Relaxed structures from a DFT study of 3C-SiC (F-43m) with In on 3.12% of the Si sites (1.5×10²¹ cm⁻³); periodic array of neutral dopants, at the undoped r2SCAN lattice

They can include metastable forms, forms that only their symmetry keeps from distorting, and reference structures, such as a clean host or a free molecule. Many lattices were held, and may come from another functional.

A doped cell (32 C, 1 In and 31 Si atoms, net moment 0.2 μB), relaxed in r2SCAN on the undoped crystal's lattice:
64
Lattice="8.7134 0 0 0 8.7134 0 0 0 8.7134" pbc="T T T"
In 0 0 0
Si 4.356 0 0
Si 2.202 2.202 0.012
Si 0 4.357 0
Si 4.357 4.357 0
Si 6.511 6.511 0.011
C 5.446 1.089 1.089
C 3.287 3.287 1.094
C 7.624 3.268 1.089
C 1.089 5.446 1.089
C 5.426 5.426 1.094
C 3.267 7.624 1.089
C 1.225 1.225 1.225
C 7.488 7.488 1.225
Si 2.202 0.012 2.202
Si 0.012 2.202 2.202
Si 4.359 2.18 2.18
Si 2.18 4.359 2.18
Si 6.533 4.354 2.18
Si 4.354 6.533 2.18
Si 8.702 6.511 2.202
Si 6.511 8.702 2.202
C 3.288 1.094 3.288
C 7.624 1.09 3.267
C 1.094 3.288 3.288
C 5.445 3.268 3.269
C 3.268 5.445 3.269
C 7.619 5.426 3.288
C 1.089 7.624 3.267
C 5.426 7.62 3.287
Si 0 0 4.357
Si 4.357 0 4.357
Si 2.18 2.18 4.359
Si 6.533 2.18 4.354
Si 0 4.357 4.357
Si 4.357 4.357 4.357
Si 2.18 6.533 4.354
Si 6.533 6.533 4.359
C 1.089 1.09 5.446
C 5.426 1.094 5.426
C 3.268 3.268 5.445
C 7.62 3.288 5.426
C 1.094 5.426 5.426
C 5.445 5.445 5.445
C 3.287 7.62 5.426
C 7.624 7.624 5.446
Si 6.511 0.012 6.511
Si 4.354 2.181 6.533
Si 8.702 2.202 6.511
Si 2.181 4.355 6.533
Si 6.533 4.359 6.533
Si 0.011 6.511 6.511
Si 4.359 6.533 6.533
Si 2.202 8.702 6.511
C 7.488 1.225 7.488
C 1.225 7.488 7.488
C 3.267 1.09 7.624
C 1.09 3.267 7.624
C 5.426 3.288 7.62
C 3.288 5.426 7.62
C 7.624 5.446 7.624
C 5.446 7.624 7.624
Si 6.511 2.202 8.702
Si 2.202 6.511 8.702
